Relaxed structures: AuCu

In AuCu, one Cu atom in 16 was replaced by Ni or Ag. All runs used one cell of 32 atoms, in which the atoms and the lattice relaxed.

AuCu (P4/mmm), relaxed in PBE (GPAW):
{"group": "P4/mmm", "cell": {"a": 2.891, "c": 3.631}, "sites": [["Au", "1a", 0, 0, 0], ["Cu", "1d", 0.5, 0.5, 0.5]]}

Ni substituting for Cu in AuCu (P4/mmm), 1 in 16, relaxed in PBE (GPAW):
{"group": "I4/mmm", "cell": {"a": 8.148, "c": 14.592}, "sites": [["Au", "16n", 0, 0.2491, 0.3753], ["Au", "16n", 0, 0.2503, 0.1247], ["Cu", "2a", 0, 0, 0], ["Cu", "4c", 0, 0.5, 0], ["Cu", "4d", 0, 0.5, 0.25], ["Cu", "4e", 0, 0, 0.2496], ["Cu", "8f", 0.25, 0.25, 0.25], ["Cu", "8h", 0.2481, 0.2481, 0.5], ["Ni", "2b", 0, 0, 0.5]]}

Ag substituting for Cu in AuCu (P4/mmm), 1 in 16, relaxed in PBE (GPAW):
{"group": "I4/mmm", "cell": {"a": 8.174, "c": 14.728}, "sites": [["Ag", "2b", 0, 0, 0.5], ["Au", "16n", 0, 0.2489, 0.1246], ["Au", "16n", 0, 0.2543, 0.3715], ["Cu", "2a", 0, 0, 0], ["Cu", "4c", 0, 0.5, 0], ["Cu", "4d", 0, 0.5, 0.25], ["Cu", "4e", 0, 0, 0.25], ["Cu", "8f", 0.25, 0.25, 0.25], ["Cu", "8h", 0.2496, 0.2496, 0]]}
